Relaxed structures: NiTiO3

In NiTiO3, one Ti atom in 8 was replaced by Se or Y. All runs used one cell of 40 atoms, in which the atoms and the lattice relaxed.

Se substituting for Ti in NiTiO3 (R-3), 1 in 8, spin-polarized, not the ground state, relaxed in r2SCAN:
{"group": "R3", "cell": {"a": 10.058, "c": 13.899}, "sites": [["Ni", "3a", 0, 0, 0.1535], ["Ni", "3a", 0, 0, 0.8485], ["Ni", "9b", 0.1654, 0.3348, 0.4872], ["Ni", "9b", 0.166, 0.3356, 0.1823], ["O", "9b", 0.0039, 0.3483, 0.7429], ["O", "9b", 0.0067, 0.8491, 0.7488], ["O", "9b", 0.0118, 0.825, 0.0811], ["O", "9b", 0.0153, 0.6767, 0.5886], ["O", "9b", 0.0177, 0.1756, 0.5873], ["O", "9b", 0.1649, 0.4853, 0.5861], ["O", "9b", 0.1682, 0.155, 0.4193], ["O", "9b", 0.1735, 0.4921, 0.9073], ["Se", "3a", 0, 0, 0.3669], ["Ti", "3a", 0, 0, 0.6447], ["Ti", "9b", 0.0026, 0.4958, 0.6398], ["Ti", "9b", 0.1628, 0.829, 0.6914]]}

Se substituting for Ti in NiTiO3 (R-3), 1 in 8, spin-polarized, not the ground state, relaxed in PBEsol:
{"group": "R3", "cell": {"a": 10.017, "c": 13.692}, "sites": [["Ni", "3a", 0, 0, 0.1528], ["Ni", "3a", 0, 0, 0.8481], ["Ni", "9b", 0.1658, 0.3344, 0.4878], ["Ni", "9b", 0.1659, 0.3351, 0.1817], ["O", "9b", 0.0027, 0.3474, 0.7446], ["O", "9b", 0.0054, 0.8485, 0.7495], ["O", "9b", 0.0117, 0.827, 0.0815], ["O", "9b", 0.0145, 0.6773, 0.5872], ["O", "9b", 0.0164, 0.1762, 0.5865], ["O", "9b", 0.1652, 0.4862, 0.5858], ["O", "9b", 0.1704, 0.0118, 0.2419], ["O", "9b", 0.1728, 0.1599, 0.4184], ["Se", "3a", 0, 0, 0.3631], ["Ti", "3a", 0, 0, 0.6455], ["Ti", "9b", 0.0023, 0.4975, 0.6413], ["Ti", "9b", 0.1639, 0.8305, 0.6907]]}

Se substituting for Ti in NiTiO3 (R-3), 1 in 8, spin-polarized, not the ground state, relaxed in r2SCAN+rVV10:
{"group": "R3", "cell": {"a": 10.037, "c": 13.832}, "sites": [["Ni", "3a", 0, 0, 0.1529], ["Ni", "3a", 0, 0, 0.849], ["Ni", "9b", 0.1656, 0.3347, 0.4869], ["Ni", "9b", 0.1661, 0.3357, 0.1825], ["O", "9b", 0.0033, 0.3479, 0.7432], ["O", "9b", 0.0066, 0.8491, 0.749], ["O", "9b", 0.0119, 0.8253, 0.0811], ["O", "9b", 0.015, 0.6769, 0.5883], ["O", "9b", 0.0176, 0.1757, 0.5872], ["O", "9b", 0.165, 0.4854, 0.5864], ["O", "9b", 0.1689, 0.1555, 0.4189], ["O", "9b", 0.1738, 0.4927, 0.9074], ["Se", "3a", 0, 0, 0.3659], ["Ti", "3a", 0, 0, 0.645], ["Ti", "9b", 0.0024, 0.4964, 0.6401], ["Ti", "9b", 0.1634, 0.8296, 0.6914]]}

Se substituting for Ti in NiTiO3 (R-3), 1 in 8, spin-polarized, not the ground state, relaxed in HSE06:
{"group": "R3", "cell": {"a": 10.059, "c": 13.954}, "sites": [["Ni", "3a", 0, 0, 0.1538], ["Ni", "3a", 0, 0, 0.8488], ["Ni", "9b", 0.1651, 0.3349, 0.4864], ["Ni", "9b", 0.1661, 0.3357, 0.1832], ["O", "9b", 0.0058, 0.3496, 0.7415], ["O", "9b", 0.0079, 0.8499, 0.7478], ["O", "9b", 0.0114, 0.8232, 0.0806], ["O", "9b", 0.0166, 0.6762, 0.5897], ["O", "9b", 0.019, 0.175, 0.5881], ["O", "9b", 0.1642, 0.4844, 0.5867], ["O", "9b", 0.1657, 0.1517, 0.419], ["O", "9b", 0.1733, 0.4899, 0.9081], ["Se", "3a", 0, 0, 0.3671], ["Ti", "3a", 0, 0, 0.6449], ["Ti", "9b", 0.0033, 0.4949, 0.64], ["Ti", "9b", 0.1618, 0.8279, 0.6907]]}

Y substituting for Ti in NiTiO3 (R-3), 1 in 8, spin-polarized, not the ground state, relaxed in r2SCAN:
{"group": "R3", "cell": {"a": 10.169, "c": 13.626}, "sites": [["Ni", "3a", 0, 0, 0.1567], ["Ni", "3a", 0, 0, 0.8491], ["Ni", "9b", 0.0066, 0.5041, 0.849], ["Ni", "9b", 0.1682, 0.828, 0.4832], ["O", "9b", 0.0021, 0.8315, 0.0819], ["O", "9b", 0.0059, 0.3493, 0.746], ["O", "9b", 0.0118, 0.8542, 0.7455], ["O", "9b", 0.0152, 0.172, 0.5793], ["O", "9b", 0.0198, 0.6765, 0.5856], ["O", "9b", 0.1432, 0.6891, 0.0836], ["O", "9b", 0.1619, 0.4834, 0.5854], ["O", "9b", 0.1634, 0.0083, 0.2526], ["Ti", "3a", 0, 0, 0.6423], ["Ti", "9b", 0.0017, 0.5011, 0.642], ["Ti", "9b", 0.1684, 0.8311, 0.6899], ["Y", "3a", 0, 0, 0.3802]]}

Y substituting for Ti in NiTiO3 (R-3), 1 in 8, spin-polarized, not the ground state, relaxed in PBEsol:
{"group": "R3", "cell": {"a": 10.123, "c": 13.453}, "sites": [["Ni", "3a", 0, 0, 0.1584], ["Ni", "3a", 0, 0, 0.848], ["Ni", "9b", 0.0075, 0.5049, 0.848], ["Ni", "9b", 0.1687, 0.8289, 0.484], ["O", "9b", 0.0026, 0.8328, 0.083], ["O", "9b", 0.005, 0.3486, 0.7467], ["O", "9b", 0.0098, 0.8528, 0.7462], ["O", "9b", 0.014, 0.1721, 0.5781], ["O", "9b", 0.0193, 0.6772, 0.5845], ["O", "9b", 0.1406, 0.6873, 0.0837], ["O", "9b", 0.162, 0.0065, 0.2527], ["O", "9b", 0.1635, 0.4848, 0.5844], ["Ti", "3a", 0, 0, 0.6432], ["Ti", "9b", 0.0013, 0.5003, 0.6422], ["Ti", "9b", 0.1676, 0.8302, 0.689], ["Y", "3a", 0, 0, 0.3826]]}

Y substituting for Ti in NiTiO3 (R-3), 1 in 8, spin-polarized, not the ground state, relaxed in r2SCAN+rVV10:
{"group": "R3", "cell": {"a": 10.148, "c": 13.558}, "sites": [["Ni", "3a", 0, 0, 0.1572], ["Ni", "3a", 0, 0, 0.8493], ["Ni", "9b", 0.0067, 0.5045, 0.8492], ["Ni", "9b", 0.1687, 0.8283, 0.4828], ["O", "9b", 0.0022, 0.8319, 0.082], ["O", "9b", 0.0057, 0.3493, 0.7462], ["O", "9b", 0.0116, 0.8541, 0.7455], ["O", "9b", 0.015, 0.172, 0.5788], ["O", "9b", 0.0199, 0.6767, 0.5853], ["O", "9b", 0.1422, 0.6885, 0.0834], ["O", "9b", 0.1621, 0.4836, 0.5852], ["O", "9b", 0.1627, 0.0076, 0.2529], ["Ti", "3a", 0, 0, 0.6425], ["Ti", "9b", 0.0014, 0.501, 0.642], ["Ti", "9b", 0.1684, 0.8309, 0.6897], ["Y", "3a", 0, 0, 0.3818]]}
